Relaxed structures from a DFT study of interstitial Au in In2O3 (Ia-3)

They can include metastable forms and reference structures, such as a clean host or a free molecule. Learned potentials proposed many of the starting structures, and made any amorphous part.

A periodic cell (AuIn32O48, charge +3), relaxed in r2SCAN:
81
Lattice="0 0 -10.1568 0 10.1568 0 10.1568 0 0" pbc="T T T"
In 5.107 5.137 -10.152
O 3.78 1.372 -9.258
O 6.484 3.773 -9.187
O 1.417 6.412 -9.155
O 8.705 8.744 -9.134
Au 1.23 1.184 -8.839
O 8.993 1.478 -8.795
O 1.016 3.339 -8.838
O 6.073 6.526 -8.813
O 4.131 8.677 -8.832
O 1.369 9.284 -8.78
O 6.385 0.958 -8.727
O 3.731 4.145 -8.749
O 8.847 5.967 -8.74
In 5.111 2.564 -7.955
In 10.105 7.551 -7.909
In 7.911 0.02 -7.589
In 2.234 5.065 -7.578
In 7.235 5.101 -7.613
In 3.185 10.07 -7.554
In 9.888 2.702 -7.164
In 5.12 7.585 -7.249
O 1.315 0.969 -6.743
O 3.75 6.043 -6.496
O 6.412 9.195 -6.488
O 4.103 1.444 -6.4
O 6.034 3.66 -6.411
O 8.733 4.231 -6.407
O 0.985 6.484 -6.412
O 9.192 8.761 -6.424
O 1.357 3.71 -6.077
O 8.725 1.366 -5.983
O 6.514 6.426 -6.036
O 3.712 8.784 -5.995
In 10.124 0 -5.06
In 2.553 2.242 -5.084
In 5.096 5.1 -5.065
In 2.554 7.262 -5.073
In 7.615 7.962 -5.07
In 5.099 0.001 -5.042
In 7.576 2.924 -5.026
In 0.003 5.111 -5.035
O 1.42 8.831 -4.159
O 6.489 1.356 -4.128
O 3.645 3.76 -4.131
O 8.726 6.432 -4.101
O 3.729 0.989 -3.661
O 1.005 1.414 -3.719
O 9.203 3.665 -3.73
O 4.122 6.524 -3.742
O 6.052 8.731 -3.738
O 6.42 4.135 -3.64
O 1.352 6.056 -3.645
O 8.82 9.197 -3.633
In 5.095 2.554 -2.921
In 10.152 7.6 -2.932
In 7.229 0.014 -2.591
In 2.915 5.117 -2.57
In 2.239 10.1 -2.587
In 7.963 5.094 -2.539
In 10.149 2.575 -2.204
In 5.106 7.615 -2.207
O 8.774 1.031 -1.511
O 6.036 1.428 -1.37
O 4.222 3.747 -1.414
O 1.403 4.068 -1.408
O 6.433 6.059 -1.434
O 0.983 8.716 -1.379
O 3.749 9.185 -1.425
O 9.224 6.522 -1.337
O 8.757 3.751 -0.965
O 3.659 6.423 -0.974
O 6.574 8.82 -0.98
O 1.368 1.303 -0.781
In 9.786 9.887 -0.297
In 2.779 2.972 -0.138
In 7.542 2.248 -0.033
In 0.021 5.075 -0.041
In 7.615 7.213 -0.012
In 2.568 7.938 -0.03
In 5.142 10.127 -0.028

A periodic cell (AuIn32O48, charge +3, atomic moments summing to 1.9 μB), relaxed in r2SCAN:
81
Lattice="0 0 -10.1568 0 10.1568 0 10.1568 0 0" pbc="T T T"
O 3.552 1.332 -9.203
O 6.493 3.749 -9.18
O 1.42 6.418 -9.166
O 8.69 8.77 -9.15
Au 1.24 1.242 -8.919
O 9.191 1.413 -8.81
O 0.959 3.552 -8.828
O 3.738 4.112 -8.759
O 6.055 6.51 -8.811
O 4.128 8.715 -8.793
O 1.351 9.194 -8.753
O 6.418 0.997 -8.744
O 8.825 6.007 -8.739
In 5.08 2.565 -7.938
In 10.114 7.564 -7.917
In 2.224 5.079 -7.598
In 7.246 5.097 -7.611
In 7.933 10.154 -7.588
In 3.052 9.996 -7.461
In 5.123 7.581 -7.245
In 9.994 2.703 -7.11
O 1.334 0.958 -6.611
O 3.751 6.034 -6.507
O 6.419 9.195 -6.497
O 4.114 1.404 -6.425
O 6.035 3.656 -6.412
O 8.753 4.212 -6.424
O 0.982 6.492 -6.414
O 9.19 8.754 -6.417
O 8.716 1.369 -6.034
O 1.404 3.737 -6.049
O 6.519 6.422 -6.035
O 3.738 8.753 -5.952
In 10.129 0.003 -5.06
In 2.565 2.223 -5.082
In 5.096 5.095 -5.067
In 2.552 7.245 -5.067
In 7.617 7.96 -5.066
In 5.121 0.003 -5.046
In 7.582 2.918 -5.039
In 0.004 5.116 -5.042
O 1.424 8.824 -4.158
O 6.51 1.351 -4.108
O 3.657 3.75 -4.128
O 8.727 6.43 -4.104
O 3.748 0.982 -3.67
O 0.998 1.419 -3.744
O 9.196 3.666 -3.743
O 1.352 6.054 -3.652
O 4.128 6.519 -3.741
O 6.059 8.727 -3.733
O 6.422 4.128 -3.643
O 8.823 9.203 -3.623
In 5.097 2.55 -2.918
In 0.001 7.595 -2.939
In 7.224 -0.001 -2.567
In 2.919 5.122 -2.581
In 2.247 10.111 -2.6
In 7.96 5.097 -2.545
In 10.153 2.575 -2.231
In 5.098 7.616 -2.203
O 8.768 1.013 -1.473
O 4.212 3.737 -1.409
O 1.371 4.125 -1.446
O 6.431 6.058 -1.435
O 1.016 8.686 -1.395
O 3.747 9.189 -1.409
O 6.005 1.422 -1.339
O 9.204 6.538 -1.341
O 1.407 1.346 -0.968
O 8.754 3.746 -0.973
O 3.667 6.418 -0.968
O 6.54 8.822 -0.959
In 9.846 9.842 -0.322
In 2.703 3.049 -0.167
In 7.563 2.246 -0.051
In 0.003 5.102 -0.034
In 5.117 5.121 -0.002
In 7.597 7.223 -0.006
In 2.576 7.931 -0.01
In 5.103 10.127 -0.004

A periodic cell (AuIn32O48, charge +1), relaxed in r2SCAN:
81
Lattice="0 0 -10.1568 0 10.1568 0 10.1568 0 0" pbc="T T T"
O 3.716 1.382 -9.253
O 6.496 3.746 -9.206
O 1.44 6.39 -9.248
O 8.751 8.795 -9.235
O 4.157 8.717 -8.857
O 9.162 1.414 -8.813
O 0.955 3.669 -8.841
O 8.758 5.959 -8.821
O 6.032 6.511 -8.824
O 1.405 9.205 -8.806
O 6.424 0.965 -8.742
O 3.731 4.125 -8.737
In 10.104 7.43 -8.119
In 5.1 2.572 -7.99
In 3.065 0.031 -7.719
In 2.196 5.077 -7.62
In 7.23 5.095 -7.628
In 7.914 10.117 -7.637
In 10.1 2.614 -7.307
In 5.063 7.616 -7.274
O 1.53 1.186 -6.75
Au 0.445 9.636 -6.649
O 8.777 4.144 -6.51
O 3.694 6.092 -6.511
O 0.941 6.494 -6.466
O 8.969 8.401 -6.533
O 6.395 9.195 -6.48
O 4.181 1.453 -6.434
O 6.005 3.695 -6.432
O 3.637 8.859 -6.065
O 8.684 1.38 -6.002
O 1.394 3.755 -6.048
O 6.455 6.415 -6.049
In 5.077 0.026 -5.076
In 2.59 2.245 -5.127
In 7.546 2.954 -5.088
In 5.02 5.117 -5.092
In 10.133 5.098 -5.088
In 2.47 7.356 -5.105
In 7.523 7.906 -5.02
In 9.809 0.339 -4.45
O 6.513 1.361 -4.09
O 3.643 3.771 -4.121
O 8.712 6.411 -4.096
O 1.339 8.907 -4.035
O 4.058 6.555 -3.766
O 3.737 1.005 -3.673
O 1.056 1.59 -3.685
O 9.162 3.643 -3.747
O 6.379 4.151 -3.664
O 1.327 6.079 -3.688
O 5.984 8.754 -3.728
O 8.675 9.098 -3.526
In 5.065 2.577 -2.884
In 0.006 7.593 -2.858
In 2.872 5.111 -2.569
In 2.238 0.034 -2.51
In 7.167 0.015 -2.484
In 7.935 5.082 -2.548
In 5.048 7.612 -2.208
In 0.008 2.627 -2.142
O 8.828 0.982 -1.496
O 4.094 3.682 -1.359
O 1.352 4.149 -1.437
O 6.398 6.055 -1.445
O 3.751 9.206 -1.43
O 6.036 1.466 -1.33
O 9.177 6.497 -1.347
O 0.975 8.742 -1.341
O 1.416 1.368 -0.961
O 8.706 3.744 -0.978
O 3.648 6.425 -0.99
O 6.479 8.811 -0.963
In 5.095 0.009 -0.022
In 10.153 0.008 -0.029
In 7.615 2.206 -0.002
In 2.545 2.91 -0.008
In 5.065 5.088 -0.013
In 10.152 5.061 -0.044
In 7.587 7.263 -0.032
In 2.557 7.956 -0.032

A periodic cell (AuIn32O48, charge +2, atomic moments summing to 0.9 μB), relaxed in r2SCAN:
81
Lattice="0 0 -10.1568 0 10.1568 0 10.1568 0 0" pbc="T T T"
O 3.699 1.377 -9.242
O 6.499 3.744 -9.217
O 1.429 6.424 -9.246
O 8.747 8.792 -9.238
O 4.105 8.718 -8.858
O 6.424 0.959 -8.753
O 9.17 1.401 -8.82
O 0.959 3.674 -8.85
O 8.758 5.968 -8.819
O 6.027 6.513 -8.834
O 3.736 4.125 -8.744
O 1.311 9.23 -8.671
In 10.086 7.442 -8.1
In 5.103 2.571 -8.002
In 3.069 0.044 -7.697
In 7.919 10.102 -7.659
In 2.2 5.08 -7.638
In 7.231 5.089 -7.643
In 10.127 2.603 -7.322
In 5.061 7.61 -7.291
O 1.539 1.153 -6.658
O 8.786 4.125 -6.525
O 3.705 6.078 -6.528
O 0.942 6.491 -6.467
O 9.013 8.433 -6.496
O 6.412 9.177 -6.495
O 4.201 1.452 -6.432
O 6.002 3.696 -6.446
Au 0.573 9.553 -6.378
O 8.7 1.364 -6.057
O 1.405 3.749 -6.062
O 6.458 6.407 -6.063
O 3.648 8.848 -6.058
In 5.098 0.02 -5.085
In 2.615 2.26 -5.118
In 7.534 2.971 -5.122
In 5.03 5.113 -5.099
In 10.14 5.082 -5.095
In 2.509 7.303 -5.122
In 7.516 7.888 -5.026
In 9.61 0.543 -4.354
O 1.285 8.934 -4.17
O 6.57 1.344 -4.103
O 3.653 3.777 -4.115
O 8.711 6.39 -4.106
O 9.172 3.597 -3.765
O 4.068 6.547 -3.768
O 3.757 1.005 -3.678
O 1.057 1.587 -3.68
O 6.388 4.142 -3.676
O 1.329 6.102 -3.689
O 5.982 8.743 -3.73
O 8.669 9.1 -3.546
In 5.084 2.579 -2.884
In 10.135 7.593 -2.885
In 2.881 5.117 -2.566
In 2.234 0.062 -2.534
In 7.934 5.069 -2.549
In 7.137 10.14 -2.462
In 5.039 7.608 -2.203
In 0.034 2.656 -2.115
O 8.843 0.973 -1.553
O 6.397 6.05 -1.457
O 4.1 3.678 -1.364
O 1.361 4.171 -1.428
O 9.176 6.504 -1.356
O 0.984 8.76 -1.385
O 3.726 9.211 -1.44
O 6.035 1.457 -1.332
O 1.418 1.366 -0.95
O 8.713 3.746 -0.975
O 3.642 6.43 -0.987
O 6.454 8.801 -0.945
In 5.072 0.011 -0.02
In 10.143 0.012 -0.036
In 7.613 2.206 -0.01
In 2.557 2.916 -0.011
In 5.066 5.088 -0.021
In 10.152 5.081 -0.04
In 7.582 7.253 -0.037
In 2.542 7.963 -0.033

A periodic cell (AuIn32O48, charge +4, atomic moments summing to 0.9 μB), relaxed in r2SCAN:
81
Lattice="0 0 -10.1568 0 10.1568 0 10.1568 0 0" pbc="T T T"
O 3.367 1.289 -9.185
O 6.499 3.73 -9.177
O 1.43 6.413 -9.179
O 8.676 8.755 -9.144
Au 1.271 1.203 -8.958
O 9.361 1.335 -8.852
O 6.436 1.003 -8.759
O 0.949 3.634 -8.834
O 6.052 6.491 -8.817
O 4.155 8.712 -8.806
O 3.755 4.082 -8.745
O 8.821 5.999 -8.748
O 1.368 9.096 -8.746
In 5.093 2.563 -7.915
In 10.105 7.533 -7.91
In 2.235 5.084 -7.598
In 7.246 5.093 -7.614
In 7.947 10.136 -7.594
In 3.055 9.917 -7.448
In 9.999 2.757 -7.16
In 5.143 7.566 -7.249
O 1.316 0.986 -6.845
O 3.763 6.025 -6.513
O 6.428 9.196 -6.507
O 4.093 1.376 -6.448
O 6.043 3.647 -6.405
O 8.753 4.221 -6.423
O 0.99 6.474 -6.416
O 9.201 8.753 -6.42
O 8.745 1.385 -6.087
O 1.413 3.716 -6.048
O 6.53 6.417 -6.039
O 3.763 8.727 -5.938
In 10.111 0.009 -5.074
In 2.589 2.241 -5.087
In 5.111 5.098 -5.065
In 2.559 7.226 -5.071
In 7.622 7.954 -5.071
In 5.133 10.155 -5.053
In 7.593 2.913 -5.044
In 0.013 5.108 -5.038
O 1.422 8.836 -4.208
O 6.518 1.348 -4.116
O 3.671 3.753 -4.13
O 8.735 6.428 -4.113
O 1.011 1.409 -3.75
O 9.199 3.658 -3.751
O 3.751 0.982 -3.687
O 1.358 6.059 -3.653
O 4.132 6.512 -3.744
O 6.063 8.719 -3.741
O 6.429 4.119 -3.644
O 8.827 9.211 -3.631
In 0.003 7.596 -2.963
In 5.1 2.551 -2.922
In 2.923 5.118 -2.59
In 7.963 5.103 -2.559
In 2.262 10.086 -2.634
In 7.215 10.147 -2.579
In 10.133 2.571 -2.237
In 5.107 7.603 -2.213
O 8.756 1.008 -1.475
O 1.356 4.112 -1.477
O 4.201 3.72 -1.404
O 6.433 6.046 -1.44
O 1.029 8.701 -1.426
O 3.749 9.188 -1.417
O 5.982 1.408 -1.338
O 9.206 6.556 -1.349
O 8.748 3.746 -0.979
O 3.675 6.404 -0.975
O 6.548 8.813 -0.969
O 1.348 1.347 -0.852
In 9.803 9.778 -0.358
In 2.673 3.116 -0.152
In 7.546 2.251 -0.088
In 10.154 5.12 -0.055
In 5.126 5.104 -0.01
In 7.587 7.208 -0.008
In 2.588 7.913 -0.029
In 5.114 10.101 -0.013

A periodic cell (AuIn32O48, charge +5), relaxed in r2SCAN:
81
Lattice="0 0 -10.1568 0 10.1568 0 10.1568 0 0" pbc="T T T"
O 3.308 1.285 -9.181
O 6.488 3.74 -9.17
O 1.425 6.413 -9.162
O 8.702 8.73 -9.144
Au 1.22 1.21 -8.952
O 0.998 3.296 -8.878
O 1.346 9.321 -8.85
O 6.425 1.004 -8.753
O 9.331 1.312 -8.827
O 3.736 4.079 -8.761
O 8.848 5.954 -8.756
O 6.067 6.504 -8.812
O 4.116 8.712 -8.8
In 5.105 2.583 -7.896
In 10.086 7.517 -7.904
In 2.278 5.093 -7.582
In 7.246 5.098 -7.607
In 7.938 10.12 -7.592
In 3.075 9.951 -7.434
In 5.148 7.577 -7.246
In 9.961 2.733 -7.1
O 1.298 0.988 -6.863
O 3.783 6.037 -6.504
O 6.425 9.2 -6.503
O 4.089 1.402 -6.443
O 6.048 3.661 -6.392
O 8.752 4.227 -6.414
O 1.005 6.479 -6.426
O 9.206 8.749 -6.419
O 8.724 1.365 -6.058
O 1.413 3.724 -6.087
O 6.537 6.425 -6.04
O 3.761 8.741 -5.939
In 10.095 0.002 -5.05
In 2.591 2.266 -5.074
In 2.569 7.235 -5.068
In 7.618 7.955 -5.059
In 5.134 0.005 -5.048
In 7.588 2.919 -5.027
In 0.016 5.118 -5.042
In 5.126 5.115 -5.048
O 1.42 8.837 -4.214
O 6.512 1.353 -4.11
O 3.67 3.771 -4.129
O 8.737 6.428 -4.116
O 9.21 3.663 -3.751
O 3.749 0.994 -3.69
O 1.013 1.412 -3.748
O 1.364 6.054 -3.661
O 4.135 6.527 -3.74
O 6.06 8.726 -3.738
O 6.435 4.124 -3.636
O 8.826 9.206 -3.609
In 0.007 7.584 -2.973
In 5.105 2.557 -2.931
In 2.274 10.072 -2.652
In 2.93 5.135 -2.588
In 7.966 5.106 -2.558
In 7.201 10.152 -2.58
In 10.129 2.574 -2.236
In 5.117 7.606 -2.21
O 8.735 1.024 -1.477
O 1.377 4.103 -1.45
O 4.236 3.749 -1.422
O 6.44 6.05 -1.438
O 1.035 8.686 -1.438
O 3.757 9.194 -1.417
O 5.961 1.409 -1.329
O 9.217 6.554 -1.35
O 8.759 3.747 -0.968
O 3.674 6.412 -0.966
O 6.565 8.815 -0.958
O 1.313 1.327 -0.84
In 9.757 9.746 -0.425
In 2.743 3.063 -0.211
In 7.524 2.263 -0.092
In 0.013 5.114 -0.08
In 5.129 5.125 -0.003
In 7.597 7.194 -0.012
In 2.584 7.926 -0.046
In 5.123 10.085 -0.008

A periodic cell (AuIn32O48, charge +5), relaxed in r2SCAN:
81
Lattice="0 0 -10.1568 0 10.1568 0 10.1568 0 0" pbc="T T T"
O 1.363 6.383 -9.258
O 6.493 3.746 -9.195
O 8.675 8.796 -9.204
O 3.423 1.374 -9.023
O 9.078 1.405 -8.878
O 6.35 0.912 -8.772
O 1.105 3.456 -8.79
O 8.814 5.991 -8.77
O 6.021 6.49 -8.829
O 4.072 8.709 -8.831
O 1.253 9.11 -8.764
O 3.663 3.934 -8.547
In 10.046 7.596 -7.977
In 5.362 2.5 -7.896
In 2.238 5.395 -7.669
Au 2.502 2.536 -7.627
In 7.258 5.141 -7.609
In 2.772 9.839 -7.585
In 7.912 10.1 -7.647
In 9.807 2.584 -7.359
In 5.124 7.642 -7.279
O 1.343 1.136 -6.707
O 3.906 1.628 -6.461
O 8.817 4.172 -6.484
O 3.758 6.125 -6.494
O 6.355 9.25 -6.487
O 6.091 3.68 -6.377
O 0.94 6.528 -6.425
O 9.151 8.751 -6.428
O 1.584 3.701 -6.227
O 8.675 1.339 -6.061
O 6.495 6.445 -6.053
O 3.651 8.852 -5.999
In 10.087 5.175 -5.079
In 7.573 7.98 -5.065
In 10.031 10.15 -5.052
In 7.606 2.891 -5.012
In 5.089 5.125 -5.046
In 2.525 7.293 -5.03
In 5.054 10.123 -4.995
In 2.466 2.276 -4.769
O 1.366 8.85 -4.179
O 6.453 1.343 -4.115
O 8.687 6.444 -4.122
O 3.643 3.795 -4.042
O 0.877 1.398 -3.783
O 9.214 3.683 -3.779
O 1.307 6.055 -3.68
O 4.082 6.53 -3.727
O 6.013 8.722 -3.728
O 8.762 9.193 -3.651
O 3.71 0.976 -3.638
O 6.409 4.118 -3.641
In 5.106 2.563 -2.875
In 10.101 7.634 -2.909
In 7.945 5.106 -2.564
In 2.156 10.084 -2.571
In 2.855 5.159 -2.527
In 7.226 10.136 -2.538
In 10.065 2.522 -2.223
In 5.067 7.611 -2.193
O 8.761 0.966 -1.458
O 1.304 4.108 -1.458
O 6.409 6.053 -1.453
O 9.156 6.521 -1.374
O 0.931 8.711 -1.374
O 3.704 9.186 -1.418
O 5.955 1.401 -1.32
O 4.137 3.687 -1.315
O 1.372 1.292 -1.055
O 8.714 3.742 -0.985
O 6.482 8.799 -0.98
O 3.648 6.392 -0.922
In 2.55 2.811 -0.324
In 7.563 2.192 -0.086
In 5.144 5.094 -0.052
In 10.113 5.119 -0.107
In 2.487 7.945 -0.069
In 10.083 10.118 -0.051
In 7.597 7.264 -0.037
In 5.081 10.065 -0.02

A periodic cell (AuIn32O48, charge +3, atomic moments summing to 1.8 μB), relaxed in r2SCAN:
81
Lattice="0 0 -10.1568 0 10.1568 0 10.1568 0 0" pbc="T T T"
In 10.14 10.136 -10.155
In 7.535 2.108 -10.14
In 2.667 8.115 -10.027
Au 9.483 4.42 -9.515
O 3.644 1.348 -9.198
O 6.495 3.749 -9.2
O 8.736 8.789 -9.176
O 1.468 6.497 -9.122
O 9.184 1.446 -8.82
O 1.014 3.58 -8.757
O 3.686 4.11 -8.756
O 6.018 6.507 -8.821
O 4.18 8.806 -8.762
O 6.395 0.968 -8.705
O 1.351 9.248 -8.715
O 8.754 6.114 -8.645
In 5.055 2.543 -7.955
In 0.045 7.68 -7.907
In 2.895 0.044 -7.581
In 7.939 0.002 -7.61
In 2.218 5.098 -7.568
In 7.168 5.073 -7.555
In 10.12 2.489 -7.179
In 5.069 7.64 -7.244
O 1.331 0.976 -6.49
O 8.8 4.131 -6.509
O 3.73 6.071 -6.488
O 6.399 9.207 -6.507
O 4.1 1.441 -6.417
O 6.021 3.64 -6.415
O 0.976 6.513 -6.357
O 9.182 8.751 -6.417
O 8.688 1.345 -6.04
O 1.402 3.755 -6.032
O 6.474 6.439 -6.042
O 3.63 8.832 -6.031
In 5.065 0.016 -5.083
In 10.137 0.035 -5.102
In 2.534 2.178 -5.087
In 7.592 2.887 -5.072
In 5.082 5.088 -5.106
In 10.136 5.092 -5.051
In 7.565 8.004 -5.113
In 2.539 7.31 -5.048
O 3.696 3.697 -4.195
O 8.698 6.46 -4.161
O 6.49 1.349 -4.117
O 1.391 8.837 -4.104
O 0.963 1.421 -3.748
O 9.159 3.689 -3.703
O 6.396 4.13 -3.666
O 4.087 6.496 -3.747
O 6.012 8.736 -3.742
O 8.745 9.286 -3.716
O 3.725 0.966 -3.65
O 1.268 6.065 -3.423
In 10.009 7.772 -3.028
In 5.095 2.516 -2.913
In 3.006 4.961 -2.68
In 7.224 0.017 -2.551
In 7.884 5.153 -2.6
In 2.205 10.141 -2.558
In 10.142 2.497 -2.236
In 5.029 7.644 -2.219
O 1.385 4.055 -1.474
O 8.803 0.959 -1.417
O 6.022 1.421 -1.35
O 4.138 3.647 -1.37
O 6.341 6.078 -1.424
O 9.097 6.568 -1.412
O 3.725 9.198 -1.408
O 0.955 8.502 -1.282
O 1.403 1.29 -0.991
O 8.614 3.693 -1.04
In 0.926 6.045 -0.95
O 3.418 6.381 -0.978
O 6.468 8.835 -0.98
In 2.577 2.839 -0.061
In 5.085 0.032 0.001
In 5.034 5.087 -0.004
In 7.549 7.321 -0.007

A periodic cell (AuIn32O48, charge +2, atomic moments summing to 0.9 μB), relaxed in r2SCAN:
81
Lattice="0 0 -10.1568 0 10.1568 0 10.1568 0 0" pbc="T T T"
In 5.109 0.001 -10.146
In 7.61 2.171 -10.109
In 0.011 5.085 -10.14
In 5.133 5.088 -10.117
In 7.648 7.28 -10.147
In 2.573 7.99 -10.14
In 0.03 10.139 -10.107
O 3.671 1.345 -9.201
O 6.526 3.736 -9.193
O 1.452 6.423 -9.212
O 8.752 8.813 -9.171
O 9.22 1.424 -8.804
O 1.021 3.67 -8.798
O 6.083 6.52 -8.809
O 4.147 8.734 -8.812
O 6.44 0.96 -8.714
O 3.764 4.111 -8.732
O 8.85 6.046 -8.711
O 1.374 9.191 -8.713
In 5.111 2.541 -7.984
In 0.023 7.64 -7.993
In 7.265 5.084 -7.652
In 2.255 5.122 -7.642
In 2.935 10.14 -7.639
In 7.985 10.151 -7.611
In 0.025 2.518 -7.279
In 5.12 7.63 -7.277
O 8.801 4.073 -6.565
O 1.402 0.989 -6.506
O 4.213 1.37 -6.466
O 3.769 6.064 -6.49
O 6.451 9.188 -6.502
O 6.061 3.662 -6.439
O 1.015 6.538 -6.445
O 9.228 8.714 -6.408
O 6.573 6.426 -6.051
O 8.77 1.336 -6.048
O 1.423 3.763 -5.975
O 3.685 8.825 -6.045
In 9.881 5.333 -5.336
In 2.713 2.089 -5.175
In 7.582 2.844 -5.109
In 5.147 5.107 -5.094
In 2.592 7.312 -5.078
In 7.628 8.011 -5.075
In 5.125 10.126 -5.071
In 0.03 10.153 -5.096
O 3.764 3.718 -4.162
O 6.516 1.322 -4.103
O 8.718 6.466 -4.063
O 1.443 8.831 -4.088
O 3.764 0.954 -3.659
O 0.978 1.468 -3.73
O 9.061 3.597 -3.719
Au 1.267 3.907 -3.742
O 6.423 4.118 -3.652
O 4.183 6.551 -3.733
O 6.08 8.729 -3.727
O 1.406 6.124 -3.627
O 8.845 9.227 -3.648
In 5.121 2.531 -2.874
In 10.15 7.67 -2.834
In 2.23 0.014 -2.514
In 7.952 5.059 -2.508
In 7.267 10.146 -2.531
In 3.149 5.21 -2.442
In 5.143 7.663 -2.16
In 9.98 2.376 -2.094
O 1.374 4.152 -1.512
O 6.445 6.048 -1.41
O 3.764 9.21 -1.417
O 8.768 0.867 -1.333
O 6.062 1.432 -1.331
O 4.148 3.669 -1.326
O 9.211 6.484 -1.338
O 0.999 8.755 -1.318
O 1.402 1.371 -0.962
O 8.759 3.709 -0.926
O 3.751 6.479 -0.892
O 6.538 8.823 -0.946
In 2.575 2.876 -0.006

A periodic cell (AuIn32O48, charge +2, atomic moments summing to 0.9 μB), relaxed in r2SCAN:
81
Lattice="0 0 -10.1568 0 10.1568 0 10.1568 0 0" pbc="T T T"
O 6.41 3.675 -9.294
O 1.392 6.438 -9.257
O 8.731 8.781 -9.254
O 3.628 1.323 -9.245
O 9.169 1.383 -8.879
O 6.028 6.493 -8.882
O 4.107 8.714 -8.859
O 6.398 0.94 -8.772
O 0.957 3.663 -8.839
O 3.705 4.11 -8.777
O 1.385 9.265 -8.846
O 8.832 5.984 -8.64
In 0.107 7.779 -8.099
In 5.018 2.488 -8.031
In 7.023 4.973 -7.741
In 2.2 5.112 -7.674
In 2.899 10.145 -7.663
In 7.937 10.137 -7.671
In 10.155 2.467 -7.354
In 5.062 7.616 -7.319
O 8.604 3.886 -6.694
O 6.414 9.166 -6.551
O 1.336 0.939 -6.547
O 4.108 1.388 -6.467
O 5.922 3.61 -6.457
O 3.732 6.046 -6.529
O 1.113 6.67 -6.487
O 9.194 8.718 -6.478
Au 9.205 5.908 -6.367
O 8.725 1.301 -6.088
O 1.425 3.7 -6.105
O 6.471 6.391 -6.075
O 3.666 8.821 -6.089
In 2.571 2.113 -5.134
In 7.53 2.809 -5.145
In 5.026 5.048 -5.104
In 2.602 7.331 -5.063
In 7.562 7.985 -5.112
In 5.078 10.136 -5.123
In 10.147 10.145 -5.108
In 0.44 4.66 -4.578
O 8.809 6.324 -4.193
O 6.477 1.301 -4.144
O 3.569 3.726 -4.135
O 1.41 8.825 -4.13
O 0.955 1.452 -3.785
O 4.129 6.481 -3.755
O 6.029 8.71 -3.775
O 3.734 0.939 -3.697
O 9.112 3.538 -3.733
O 6.388 4.07 -3.708
O 8.788 9.13 -3.7
O 1.424 6.114 -3.573
In 5.048 2.499 -2.915
In 10.148 7.638 -2.896
In 2.195 -0.001 -2.574
In 7.244 10.13 -2.579
In 7.902 5.008 -2.55
In 2.953 5.071 -2.502
In 10.125 2.458 -2.167
In 5.077 7.613 -2.224
O 8.784 0.924 -1.471
O 1.306 4.097 -1.511
O 6.404 6.022 -1.464
O 3.734 9.178 -1.479
O 6.03 1.397 -1.388
O 4.092 3.612 -1.37
O 9.145 6.467 -1.389
O 0.957 8.722 -1.377
O 1.418 1.325 -1.007
O 8.715 3.71 -0.977
O 3.663 6.419 -0.984
O 6.493 8.798 -1.006
In 5.04 5.056 -0.063
In 2.556 7.972 -0.065
In 10.137 10.151 -0.073
In 7.584 2.149 -0.043
In 2.513 2.865 -0.034
In 10.151 5.055 -0.044
In 7.588 7.269 -0.046
In 5.063 10.141 -0.048
